Crystal record: Pt5SSe7Te2 (Cm)

The starting structure is that of PtSe2 (P-3m1), with 1/10 of the Se replaced by S and 1/5 of the Se replaced by Te in one ordered arrangement.

Method
The geometry is from PBE+D3(BJ) (VASP, 450 eV cutoff) under symmetry constraints.

Computing times, on virtual CPUs of a shared server
Method | k-points | One run
PBE+D3(BJ) (VASP) | 9×5×9 | 5 min on 12 CPUs
r2SCAN+rVV10 (VASP) | 9×5×9 | 12 min on 16 CPUs
One run is the wall time to compute the 15-atom cell from scratch, at fixed geometry with those k-points, plus any analysis of its bands, orbitals and charges, which differs between methods.

The density of states is a broadened average over interpolated bands, and can be 20% or more from the value at the Fermi level itself. The formation energy's elemental references include the S8 molecule.

Properties
Property | PBE+D3(BJ)
Formation energy (eV/atom) | −0.377
Density of states within 0.4 eV of E_F (states/eV per atom) | 0.29

Structure
data_Pt5SSe7Te2
_symmetry_space_group_name_H-M 'Cm'
_symmetry_Int_Tables_number 8
_cell_length_a 20.641
_cell_length_b 3.812
_cell_length_c 8.235
_cell_angle_alpha 90
_cell_angle_beta 108.24
_cell_angle_gamma 90
loop_
_atom_site_label
_atom_site_fract_x
_atom_site_fract_y
_atom_site_fract_z
S1 0.1813 0 0.4922
Se1 0.3843 0 0.2715
Se2 0.0186 0 0.3291
Se3 0.5914 0 0.0962
Se4 0.6145 0 0.7273
Se5 0.2147 0 0.1113
Se6 0.7845 0 0.8709
Se7 0.8092 0 0.5042
Te1 0.4112 0 0.9222
Te2 0.9886 0 0.6775
Pt1 0.0049 0 0.012
Pt2 0.6031 0 0.4127
Pt3 0.199 0 0.7959
Pt4 0.7994 0 0.1896
Pt5 0.3954 0 0.5875